Relaxed structures: LiNbPtZn

In LiNbPtZn, every Zn atom was replaced by Cd or Hg. Each began in the structure of LiNbPtZn, and the atoms and the lattice relaxed within its symmetry.

LiNbPtZn (F-43m), relaxed in rSCAN (GPAW):
{"group": "F-43m", "cell": {"a": 6.149}, "sites": [["Li", "4a", 0, 0, 0], ["Nb", "4c", 0.25, 0.25, 0.25], ["Pt", "4b", 0, 0, 0.5], ["Zn", "4d", 0.25, 0.25, 0.75]]}

LiNbPtZn (F-43m), relaxed in LC-ωPBE (VASP):
{"group": "F-43m", "cell": {"a": 6.069}, "sites": [["Li", "4a", 0, 0, 0], ["Nb", "4c", 0.25, 0.25, 0.25], ["Pt", "4b", 0, 0, 0.5], ["Zn", "4d", 0.25, 0.25, 0.75]]}

LiNbPtCd (F-43m), relaxed in PBEsol (Quantum ESPRESSO):
{"group": "F-43m", "cell": {"a": 6.301}, "sites": [["Cd", "4d", 0.25, 0.25, 0.75], ["Li", "4a", 0, 0, 0], ["Nb", "4c", 0.25, 0.25, 0.25], ["Pt", "4b", 0, 0, 0.5]]}

LiNbPtCd (F-43m), relaxed in LDA (ABINIT):
{"group": "F-43m", "cell": {"a": 6.249}, "sites": [["Cd", "4d", 0.25, 0.25, 0.75], ["Li", "4a", 0, 0, 0], ["Nb", "4c", 0.25, 0.25, 0.25], ["Pt", "4b", 0, 0, 0.5]]}

LiNbPtCd (F-43m), relaxed in rSCAN (GPAW):
{"group": "F-43m", "cell": {"a": 6.344}, "sites": [["Cd", "4d", 0.25, 0.25, 0.75], ["Li", "4a", 0, 0, 0], ["Nb", "4c", 0.25, 0.25, 0.25], ["Pt", "4b", 0, 0, 0.5]]}

LiNbPtCd (F-43m), relaxed in LC-ωPBE (VASP):
{"group": "F-43m", "cell": {"a": 6.256}, "sites": [["Cd", "4d", 0.25, 0.25, 0.75], ["Li", "4a", 0, 0, 0], ["Nb", "4c", 0.25, 0.25, 0.25], ["Pt", "4b", 0, 0, 0.5]]}

LiNbPtHg (F-43m), relaxed in PBEsol (Quantum ESPRESSO):
{"group": "F-43m", "cell": {"a": 6.314}, "sites": [["Hg", "4d", 0.25, 0.25, 0.75], ["Li", "4a", 0, 0, 0], ["Nb", "4c", 0.25, 0.25, 0.25], ["Pt", "4b", 0, 0, 0.5]]}

LiNbPtHg (F-43m), relaxed in LDA (ABINIT):
{"group": "F-43m", "cell": {"a": 6.265}, "sites": [["Hg", "4d", 0.25, 0.25, 0.75], ["Li", "4a", 0, 0, 0], ["Nb", "4c", 0.25, 0.25, 0.25], ["Pt", "4b", 0, 0, 0.5]]}

LiNbPtHg (F-43m), relaxed in rSCAN (GPAW):
{"group": "F-43m", "cell": {"a": 6.37}, "sites": [["Hg", "4d", 0.25, 0.25, 0.75], ["Li", "4a", 0, 0, 0], ["Nb", "4c", 0.25, 0.25, 0.25], ["Pt", "4b", 0, 0, 0.5]]}

LiNbPtHg (F-43m), relaxed in LC-ωPBE (VASP):
{"group": "F-43m", "cell": {"a": 6.266}, "sites": [["Hg", "4d", 0.25, 0.25, 0.75], ["Li", "4a", 0, 0, 0], ["Nb", "4c", 0.25, 0.25, 0.25], ["Pt", "4b", 0, 0, 0.5]]}

LiNbPtCd (F-43m), held on the lattice of LiNbPtZn, relaxed in r2SCAN (VASP):
{"group": "F-43m", "cell": {"a": 6.151}, "sites": [["Cd", "4d", 0.25, 0.25, 0.75], ["Li", "4a", 0, 0, 0], ["Nb", "4c", 0.25, 0.25, 0.25], ["Pt", "4b", 0, 0, 0.5]]}

LiNbPtCd (F-43m), held on the lattice of LiNbPtZn, relaxed in PBEsol (Quantum ESPRESSO):
{"group": "F-43m", "cell": {"a": 6.108}, "sites": [["Cd", "4d", 0.25, 0.25, 0.75], ["Li", "4a", 0, 0, 0], ["Nb", "4c", 0.25, 0.25, 0.25], ["Pt", "4b", 0, 0, 0.5]]}

LiNbPtCd (F-43m), held on the lattice of LiNbPtZn, relaxed in LDA (ABINIT):
{"group": "F-43m", "cell": {"a": 6.063}, "sites": [["Cd", "4d", 0.25, 0.25, 0.75], ["Li", "4a", 0, 0, 0], ["Nb", "4c", 0.25, 0.25, 0.25], ["Pt", "4b", 0, 0, 0.5]]}

LiNbPtCd (F-43m), held on the lattice of LiNbPtZn, relaxed in rSCAN (GPAW):
{"group": "F-43m", "cell": {"a": 6.149}, "sites": [["Cd", "4d", 0.25, 0.25, 0.75], ["Li", "4a", 0, 0, 0], ["Nb", "4c", 0.25, 0.25, 0.25], ["Pt", "4b", 0, 0, 0.5]]}

LiNbPtCd (F-43m), held on the lattice of LiNbPtZn, relaxed in LC-ωPBE (VASP):
{"group": "F-43m", "cell": {"a": 6.069}, "sites": [["Cd", "4d", 0.25, 0.25, 0.75], ["Li", "4a", 0, 0, 0], ["Nb", "4c", 0.25, 0.25, 0.25], ["Pt", "4b", 0, 0, 0.5]]}
